Relaxed structures: Y2Sc2InN5

The Sc and Y atoms of Y2Sc2InN5 were arranged in different patterns on the sites that they share. All patterns used one cell of 20 atoms with 8 of these sites, and the atoms and the lattice relaxed.

Y2Sc2InN5 (Cm), relaxed in PBEsol (VASP):
{"group": "Cm", "cell": {"a": 10.925, "b": 3.305, "c": 8.063, "beta": 118.95}, "sites": [["In", "2a", 0.4994, 0, 0.9948], ["N", "2a", 0.0995, 0, 0.9027], ["N", "2a", 0.2124, 0.5, 0.3064], ["N", "2a", 0.3025, 0, 0.6929], ["N", "2a", 0.3941, 0.5, 0.1071], ["N", "2a", 0.4916, 0, 0.4973], ["Sc", "2a", 0.3023, 0, 0.2058], ["Sc", "2a", 0.3981, 0.5, 0.5948], ["Y", "2a", 0.0995, 0, 0.394], ["Y", "2a", 0.2007, 0.5, 0.8041]]}

Y2Sc2InN5 (P1), P1 order with 53% unlike pairs, relaxed in PBEsol (VASP):
20
Lattice="-5.4529 -1.6573 -0.013 -0.0004 6.6304 0.0014 -1.5035 1.6562 -7.0521" pbc="T T T"
N -3.014 1.64 -6.405
N -2.964 4.986 -6.374
Y -4.483 3.334 -5.677
Y -4.481 6.609 -5.687
N -5.983 1.694 -4.915
N -5.956 4.933 -4.838
Y -1.994 1.644 -4.221
Sc -1.99 4.987 -4.168
N -3.45 3.395 -3.46
N -3.47 6.548 -3.479
Y -4.989 1.661 -2.773
Sc -4.945 4.971 -2.802
N -1.066 5.011 -2.162
N -1.027 1.608 -2.107
Sc -2.463 -0.015 -1.449
Sc -2.519 3.341 -1.445
N -3.851 1.68 -0.774
N -3.918 4.953 -0.803
In -0.023 1.657 -0.012
In -0.027 4.972 -0.021
